Relaxed structures: Cs2TlRuF6

Films of Cs2TlRuF6 with (110) faces were cut to different thicknesses. Each has the bulk's composition, and bare surfaces. Indices refer to the conventional cell of the ordered crystal (Fm-3m). The in-plane lattice was held at the bulk's, and all atoms relaxed.

Cs2TlRuF6 (Fm-3m), spin-polarized, relaxed in r2SCAN:
{"group": "Fm-3m", "cell": {"a": 9.277}, "sites": [["Cs", "8c", 0.25, 0.25, 0.25], ["F", "24e", 0, 0, 0.2839], ["Ru", "4b", 0, 0, 0.5], ["Tl", "4a", 0, 0, 0]]}

Cs2TlRuF6 (Fm-3m), spin-polarized, relaxed in PBEsol:
{"group": "Fm-3m", "cell": {"a": 9.218}, "sites": [["Cs", "8c", 0.25, 0.25, 0.25], ["F", "24e", 0, 0, 0.2833], ["Ru", "4b", 0, 0, 0.5], ["Tl", "4a", 0, 0, 0]]}

Cs2TlRuF6 (Fm-3m), spin-polarized, relaxed in r2SCAN+D3(BJ)-ATM:
{"group": "Fm-3m", "cell": {"a": 9.246}, "sites": [["Cs", "8c", 0.25, 0.25, 0.25], ["F", "24e", 0, 0, 0.2834], ["Ru", "4b", 0, 0, 0.5], ["Tl", "4a", 0, 0, 0]]}

The (110) surface of Cs2TlRuF6 (Fm-3m), 6.5 Å film, spin-polarized, relaxed in r2SCAN:
20
Lattice="6.56 0 0 0 9.2772 0 0 0 19.0836" pbc="T T F"
F 1.846 0 7.001
F 4.714 0 7.001
Tl 3.28 4.639 7.63
Cs 0 2.082 7.936
Cs 0 7.195 7.936
Ru 3.28 0 8.311
F 3.28 2.072 8.287
F 3.28 7.205 8.287
F 1.442 4.639 9.314
F 5.118 4.639 9.314
F 1.838 0 9.77
F 4.722 0 9.77
F 0 2.566 10.796
Ru 0 4.639 10.772
F 0 6.711 10.796
Cs 3.28 2.556 11.148
Cs 3.28 6.721 11.148
Tl 0 0 11.453
F 1.434 4.639 12.083
F 5.126 4.639 12.083

The (110) surface of Cs2TlRuF6 (Fm-3m), 6.5 Å film, spin-polarized, relaxed in PBEsol:
20
Lattice="6.5181 0 0 0 9.2179 0 0 0 19.0836" pbc="T T F"
F 1.827 0 7.011
F 4.691 0 7.011
Tl 3.259 4.609 7.64
Cs 0 2.052 7.96
Cs 0 7.166 7.96
Ru 3.259 0 8.323
F 3.259 2.046 8.295
F 3.259 7.172 8.295
F 1.437 4.609 9.309
F 5.081 4.609 9.309
F 1.822 0 9.774
F 4.696 0 9.774
F 0 2.563 10.789
Ru 0 4.609 10.76
F 0 6.655 10.789
Cs 3.259 2.557 11.124
Cs 3.259 6.661 11.124
Tl 0 0 11.443
F 1.432 4.609 12.072
F 5.086 4.609 12.072

The (110) surface of Cs2TlRuF6 (Fm-3m), 6.5 Å film, spin-polarized, relaxed in r2SCAN+D3(BJ)-ATM:
20
Lattice="6.5377 0 0 0 9.2458 0 0 0 19.0836" pbc="T T F"
F 1.838 0 6.998
F 4.7 0 6.998
Tl 3.269 4.623 7.624
Cs 0 2.08 7.937
Cs 0 7.165 7.937
Ru 3.269 0 8.311
F 3.269 2.071 8.288
F 3.269 7.175 8.288
F 1.442 4.623 9.316
F 5.096 4.623 9.316
F 1.827 0 9.768
F 4.71 0 9.768
F 0 2.552 10.796
Ru 0 4.623 10.773
F 0 6.694 10.796
Cs 3.269 2.542 11.147
Cs 3.269 6.703 11.147
Tl 0 0 11.46
F 1.431 4.623 12.086
F 5.107 4.623 12.086

The (110) surface of Cs2TlRuF6 (Fm-3m), 9.8 Å film, spin-polarized, relaxed in r2SCAN:
30
Lattice="6.56 0 0 0 9.2772 0 0 0 22.3428" pbc="T T F"
F 1.795 0 6.718
F 4.765 0 6.718
Cs 0 2.044 7.89
Tl 3.28 4.639 7.931
Cs 0 7.233 7.89
Ru 3.28 0 7.993
F 3.28 2.067 8.065
F 3.28 7.21 8.065
F 1.872 0 9.422
F 4.688 0 9.422
F 1.434 4.639 9.715
F 5.126 4.639 9.715
Tl 0 0 11.171
Cs 3.28 2.303 11.171
F 0 2.656 11.171
Ru 0 4.639 11.171
F 0 6.622 11.171
Cs 3.28 6.974 11.171
F 1.434 4.639 12.628
F 5.126 4.639 12.628
F 1.872 0 12.921
F 4.688 0 12.921
F 3.28 2.067 14.278
F 3.28 7.21 14.278
Ru 3.28 0 14.35
Tl 3.28 4.639 14.412
Cs 0 2.044 14.453
Cs 0 7.233 14.453
F 1.795 0 15.625
F 4.765 0 15.625

The (110) surface of Cs2TlRuF6 (Fm-3m), 9.8 Å film, spin-polarized, relaxed in PBEsol:
30
Lattice="6.5181 0 0 0 9.2179 0 0 0 22.3428" pbc="T T F"
F 1.785 0 6.748
F 4.733 0 6.748
Ru 3.259 0 8.011
Cs 0 2.045 7.96
Tl 3.259 4.609 7.965
Cs 0 7.173 7.96
F 3.259 2.038 8.07
F 3.259 7.18 8.07
F 1.864 0 9.431
F 4.654 0 9.431
F 1.428 4.609 9.697
F 5.09 4.609 9.697
Tl 0 0 11.171
Cs 3.259 2.328 11.171
F 0 2.611 11.171
Ru 0 4.609 11.171
F 0 6.607 11.171
Cs 3.259 6.89 11.171
F 1.428 4.609 12.646
F 5.09 4.609 12.646
F 1.864 0 12.912
F 4.654 0 12.912
Ru 3.259 0 14.331
F 3.259 2.038 14.273
F 3.259 7.18 14.273
Cs 0 2.045 14.383
Tl 3.259 4.609 14.378
Cs 0 7.173 14.383
F 1.785 0 15.594
F 4.733 0 15.594

The (110) surface of Cs2TlRuF6 (Fm-3m), 9.8 Å film, spin-polarized, relaxed in r2SCAN+D3(BJ)-ATM:
30
Lattice="6.5377 0 0 0 9.2458 0 0 0 22.3428" pbc="T T F"
F 1.784 0 6.723
F 4.754 0 6.723
Cs 0 2.046 7.904
Tl 3.269 4.623 7.923
Cs 0 7.2 7.904
Ru 3.269 0 7.997
F 3.269 2.064 8.071
F 3.269 7.182 8.071
F 1.864 0 9.427
F 4.673 0 9.427
F 1.432 4.623 9.714
F 5.105 4.623 9.714
Tl 0 0 11.171
Cs 3.269 2.301 11.171
F 0 2.641 11.171
Ru 0 4.623 11.171
F 0 6.605 11.171
Cs 3.269 6.945 11.171
F 1.432 4.623 12.629
F 5.105 4.623 12.629
F 1.864 0 12.916
F 4.673 0 12.916
Ru 3.269 0 14.346
F 3.269 2.064 14.271
F 3.269 7.182 14.271
Cs 0 2.046 14.439
Tl 3.269 4.623 14.42
Cs 0 7.2 14.439
F 1.784 0 15.62
F 4.754 0 15.62

The (110) surface of Cs2TlRuF6 (Fm-3m), 13.0 Å film, spin-polarized, relaxed in r2SCAN:
40
Lattice="6.56 0 0 0 9.2772 0 0 0 25.602" pbc="T T F"
F 1.822 0 6.827
F 4.738 0 6.827
Tl 3.28 4.639 7.708
Cs 0 2.049 7.9
Cs 0 7.228 7.9
Ru 3.28 0 8.125
F 3.28 2.071 8.167
F 3.28 7.206 8.167
F 1.453 4.639 9.443
F 5.107 4.639 9.443
F 1.854 0 9.562
F 4.706 0 9.562
F 0 2.647 10.91
Ru 0 4.639 10.887
F 0 6.631 10.91
Cs 3.28 2.338 11.129
Cs 3.28 6.94 11.129
Tl 0 0 11.37
F 1.409 4.639 12.311
F 5.151 4.639 12.311
F 1.871 0 13.291
F 4.689 0 13.291
Tl 3.28 4.639 14.232
Cs 0 2.301 14.473
Cs 0 6.976 14.473
Ru 3.28 0 14.715
F 3.28 1.992 14.692
F 3.28 7.285 14.692
F 1.426 4.639 16.04
F 5.134 4.639 16.04
F 1.827 0 16.159
F 4.733 0 16.159
F 0 2.567 17.435
F 0 6.71 17.435
Ru 0 4.639 17.477
Cs 3.28 2.59 17.702
Cs 3.28 6.687 17.702
Tl 0 0 17.894
F 1.458 4.639 18.775
F 5.102 4.639 18.775

The (110) surface of Cs2TlRuF6 (Fm-3m), 13.0 Å film, spin-polarized, relaxed in PBEsol:
40
Lattice="6.5181 0 0 0 9.2179 0 0 0 25.602" pbc="T T F"
F 1.81 0 6.865
F 4.708 0 6.865
Tl 3.259 4.609 7.76
Cs 0 2.044 7.991
Cs 0 7.174 7.991
Ru 3.259 0 8.151
F 3.259 2.037 8.185
F 3.259 7.181 8.185
F 1.441 4.609 9.451
F 5.077 4.609 9.451
F 1.85 0 9.573
F 4.668 0 9.573
F 0 2.607 10.932
Ru 0 4.609 10.903
F 0 6.61 10.932
Cs 3.259 2.322 11.153
Cs 3.259 6.896 11.153
Tl 0 0 11.412
F 1.405 4.609 12.331
F 5.113 4.609 12.331
F 1.854 0 13.271
F 4.664 0 13.271
Tl 3.259 4.609 14.19
Cs 0 2.287 14.449
Cs 0 6.931 14.449
Ru 3.259 0 14.699
F 3.259 2.001 14.67
F 3.259 7.216 14.67
F 1.409 4.609 16.029
F 5.109 4.609 16.029
F 1.818 0 16.151
F 4.7 0 16.151
F 0 2.572 17.417
F 0 6.646 17.417
Ru 0 4.609 17.451
Cs 3.259 2.565 17.611
Cs 3.259 6.653 17.611
Tl 0 0 17.842
F 1.449 4.609 18.737
F 5.069 4.609 18.737

The (110) surface of Cs2TlRuF6 (Fm-3m), 13.0 Å film, spin-polarized, relaxed in r2SCAN+D3(BJ)-ATM:
40
Lattice="6.5377 0 0 0 9.2458 0 0 0 25.602" pbc="T T F"
F 1.812 0 6.835
F 4.725 0 6.835
Tl 3.269 4.623 7.708
Cs 0 2.049 7.911
Cs 0 7.197 7.911
Ru 3.269 0 8.134
F 3.269 2.069 8.179
F 3.269 7.176 8.179
F 1.453 4.623 9.448
F 5.085 4.623 9.448
F 1.846 0 9.57
F 4.692 0 9.57
F 0 2.634 10.918
Ru 0 4.623 10.892
F 0 6.612 10.918
Cs 3.269 2.329 11.141
Cs 3.269 6.917 11.141
Tl 0 0 11.376
F 1.406 4.623 12.319
F 5.132 4.623 12.319
F 1.863 0 13.283
F 4.674 0 13.283
Tl 3.269 4.623 14.226
Cs 0 2.294 14.461
Cs 0 6.951 14.461
Ru 3.269 0 14.71
F 3.269 1.989 14.684
F 3.269 7.257 14.684
F 1.423 4.623 16.031
F 5.115 4.623 16.031
F 1.816 0 16.154
F 4.722 0 16.154
F 0 2.554 17.423
F 0 6.692 17.423
Ru 0 4.623 17.468
Cs 3.269 2.574 17.691
Cs 3.269 6.672 17.691
Tl 0 0 17.894
F 1.457 4.623 18.767
F 5.081 4.623 18.767
